Hf5ZrGa3O3 (Cm)

Hf5ZrGa3O3 was derived from Ti2GaN (R3m) by replacing N by O, then replacing Ti by Hf, then replacing 16.7% of the Hf by Zr in an ordered pattern.

Method
The DFT code relaxed the cell in r2SCAN, with the DFT code's soft PAW datasets, plane waves to 500 eV, Gaussian smearing of 0.1 eV. A copy was also relaxed with PBEsol.

Computing times, on virtual CPUs of a shared AMD EPYC server
Method | k-points | One run
r2SCAN | 7×7×4 | 3.2 min on 1 CPU
PBEsol | 7×7×4 | 2.2 min on 1 CPU
One run is the wall time to compute the 12-atom cell from scratch, at fixed geometry with those k-points, plus any analysis of its bands, orbitals and charges, which differs between methods.

The density of states is a broadened average over interpolated bands, and can be 20% or more from the value at the Fermi level itself.

Properties
Property | Method and value
Formation energy (eV/atom) | r2SCAN gives −1.443, PBEsol gives −1.408
Volume per atom (Å³) | r2SCAN gives 15.41, PBEsol gives 15.14
Bulk modulus (GPa) | PBEsol gives 158
Density of states within 0.4 eV of E_F (states/eV per atom) | r2SCAN gives 0.62, PBEsol gives 0.62

It has no band gap in r2SCAN, and the states at the Fermi level are mainly Hf d. The machine-learned potential MACE-MPA-0 has no result, as it relaxes the crystal to another structure.

Stability
At 0 K, r2SCAN finds no imaginary vibration at the zone centre.

Structure
The crystal is monoclinic (Cm). Its primitive cell in fractional coordinates:
a, b, c = 5.375, 5.374, 7.604 Å; α, β, γ = 76.39°, 83.25°, 60.01°
O 0 0.6019 0.1724
O 0.3395 0.9431 0.1721
O 0.6605 0.2826 0.1721
Zr 0 0.0086 0.9737
Hf 0.3331 0.3419 0.9746
Hf 0.6669 0.6751 0.9746
Hf 0.3329 0.5438 0.3698
Hf 0.6671 0.8767 0.3698
Hf 0 0.2088 0.372
Ga 0.6611 0.1101 0.6729
Ga 0 0.4461 0.6729
Ga 0.3389 0.7712 0.6729